Relaxed structures: CuBiS2

Films of CuBiS2 were cut with (010) or (100) faces. Each has the bulk's composition, and bare surfaces. Indices refer to the conventional cell of the ordered crystal (Fdd2). The in-plane lattice was held at the bulk's, and all atoms relaxed.

CuBiS2 (Fdd2), relaxed in HSE06:
{"group": "Fdd2", "cell": {"a": 7.654, "b": 9.87, "c": 9.439}, "sites": [["Bi", "8a", 0, 0, 0.9929], ["Cu", "8a", 0, 0, 0.5352], ["S", "16b", 0.0029, 0.2776, 0.9234]]}

CuBiS2 (Fdd2), relaxed in r2SCAN+D4:
{"group": "Fdd2", "cell": {"a": 7.571, "b": 9.651, "c": 9.545}, "sites": [["Bi", "8a", 0, 0, 0.9937], ["Cu", "8a", 0, 0, 0.5345], ["S", "16b", 0.0076, 0.2834, 0.9233]]}

The (010) surface of CuBiS2 (Fdd2), 9.7 Å film, relaxed in HSE06:
16
Lattice="6.0678 -0.0518 0 -1.1866 5.9509 0 0 0 20.8909" pbc="T T F"
S 2.368 0.448 6.104
Bi 2.32 2.951 6.099
S 4.899 3.443 6.303
Cu -0.743 5.682 7.02
Cu 2.295 5.668 7.91
S 1.887 3.463 8.587
S 5.407 0.424 8.845
Bi 5.341 2.969 8.834
S 4.814 3.399 12.045
Bi 5.935 -0.006 12.057
S 2.481 0.488 12.303
Cu 2.889 2.692 12.981
Cu -0.149 2.706 13.871
S 5.492 0.467 14.588
Bi 2.914 -0.024 14.791
S 1.775 3.423 14.787

The (010) surface of CuBiS2 (Fdd2), 9.7 Å film, relaxed in PBEsol:
16
Lattice="5.9732 0 0 -1.1181 5.8676 0 0 0 20.8909" pbc="T T F"
S 2.349 0.452 6.301
Bi 2.268 2.999 6.33
S 4.898 3.481 6.377
Cu -0.632 5.54 7.199
Cu 2.269 5.543 8.083
S 5.304 0.432 8.936
S 1.945 3.452 8.865
Bi 5.217 3.041 8.981
Bi 5.776 0.107 11.91
S 2.504 0.518 12.026
S 4.745 3.366 11.955
Cu 2.828 2.609 12.808
Cu -0.073 2.606 13.692
S 5.457 0.547 14.514
Bi 2.827 0.065 14.561
S 1.79 3.386 14.59

The (010) surface of CuBiS2 (Fdd2), 9.7 Å film, relaxed in r2SCAN:
16
Lattice="6.2001 -0.2164 0 -1.3731 6.05 0 0 0 20.8909" pbc="T T F"
S 2.401 0.389 6.333
Bi 2.317 2.911 6.266
S 4.899 3.407 6.388
Cu -0.908 5.726 7.17
Cu 2.165 5.622 8.047
S 1.841 3.488 8.763
S 5.49 0.283 8.87
Bi 5.406 2.862 8.937
Bi 6.092 -0.163 11.954
S 4.804 3.308 12.021
S 2.528 0.463 12.128
Cu 2.852 2.597 12.844
Cu -0.221 2.701 13.721
S 5.585 0.382 14.503
S 1.714 3.414 14.558
Bi 1.63 5.936 14.625

The (010) surface of CuBiS2 (Fdd2), 9.7 Å film, relaxed in r2SCAN+D4:
16
Lattice="6.0898 -0.1247 0 -1.2624 5.9589 0 0 0 20.8909" pbc="T T F"
Bi 2.287 2.943 6.32
S 2.395 0.419 6.354
S 4.876 3.425 6.388
Cu -0.79 5.636 7.184
Cu 2.194 5.576 8.128
S 1.871 3.451 8.849
S 5.416 0.35 8.916
Bi 5.31 2.935 8.975
Bi 5.941 -0.044 11.916
S 2.502 0.472 12.042
S 4.785 3.329 11.975
Cu 2.825 2.597 12.763
Cu -0.158 2.657 13.707
S 5.507 0.446 14.502
S 1.764 3.398 14.537
Bi 2.918 -0.037 14.571

The (100) surface of CuBiS2 (Fdd2), 7.6 Å film, relaxed in HSE06:
16
Lattice="6.8252 0.0012 0 -0.3314 6.8172 0 0 0 18.8327" pbc="T T F"
S 4.441 4.057 6.386
Bi 3.038 6.337 6.41
S 1.21 1.891 6.8
Cu 6.618 3.741 6.849
S 1.224 5.279 7.8
Bi 2.977 3.011 8.227
S 4.603 0.731 8.301
Cu 0.238 0.519 8.388
Cu 3.651 0.519 10.445
S 1.191 0.73 10.532
Bi 6.389 3.012 10.606
S 4.637 5.279 11.033
S 4.623 1.892 12.033
Cu 3.205 3.741 11.984
S 1.028 4.057 12.447
Bi 6.451 6.338 12.423

The (100) surface of CuBiS2 (Fdd2), 7.6 Å film, relaxed in r2SCAN+D4:
16
Lattice="6.7851 0.127 0 -0.2038 6.7832 0 0 0 18.8327" pbc="T T F"
Bi 3.134 6.381 6.415
S 4.526 4.089 6.476
S 1.219 1.936 6.968
Cu 6.645 3.885 6.99
S 1.277 5.319 7.81
S 4.631 0.762 8.33
Cu 0.19 0.471 8.419
Bi 3.055 3.068 8.372
Cu 3.582 0.535 10.414
S 1.239 0.699 10.503
Bi 6.448 3.131 10.46
S 4.67 5.382 11.022
Cu 3.253 3.821 11.842
S 4.611 2 11.864
S 1.133 4.025 12.356
Bi 6.526 6.445 12.418
